Relaxed structures: TiMoN2

Biaxial strain was applied to TiMoN2 in the (0001) plane. Positive strain is tensile. Indices refer to the conventional cell of the ordered crystal (P63/mmc). The atoms and the rest of the lattice relaxed, so that the only stress is the imposed one.

TiMoN2 (P63/mmc), -2% biaxial strain in the (0001) plane, relaxed in PBEsol (VASP):
{"group": "P6_3/mmc", "cell": {"a": 2.777, "c": 11.181}, "sites": [["Mo", "2a", 0, 0, 0], ["N", "4f", "1/3", "2/3", 0.1278], ["Ti", "2b", 0, 0, 0.25]]}

TiMoN2 (P63/mmc), -1% biaxial strain in the (0001) plane, relaxed in PBEsol (VASP):
{"group": "P6_3/mmc", "cell": {"a": 2.805, "c": 11.133}, "sites": [["Mo", "2a", 0, 0, 0], ["N", "4f", "1/3", "2/3", 0.1277], ["Ti", "2b", 0, 0, 0.25]]}

TiMoN2 (P63/mmc), +1% biaxial strain in the (0001) plane, relaxed in PBEsol (VASP):
{"group": "P6_3/mmc", "cell": {"a": 2.862, "c": 11.039}, "sites": [["Mo", "2a", 0, 0, 0], ["N", "4f", "1/3", "2/3", 0.1274], ["Ti", "2b", 0, 0, 0.25]]}

TiMoN2 (P63/mmc), +2% biaxial strain in the (0001) plane, relaxed in PBEsol (VASP):
{"group": "P6_3/mmc", "cell": {"a": 2.89, "c": 10.993}, "sites": [["Mo", "2a", 0, 0, 0], ["N", "4f", "1/3", "2/3", 0.1272], ["Ti", "2b", 0, 0, 0.25]]}

TiMoN2 (P63/mmc), +2% biaxial strain in the (0001) plane, other dimensions held, relaxed in PBEsol (VASP):
{"group": "P6_3/mmc", "cell": {"a": 2.89, "c": 11.086}, "sites": [["Mo", "2a", 0, 0, 0], ["N", "4f", "1/3", "2/3", 0.1271], ["Ti", "2b", 0, 0, 0.25]]}
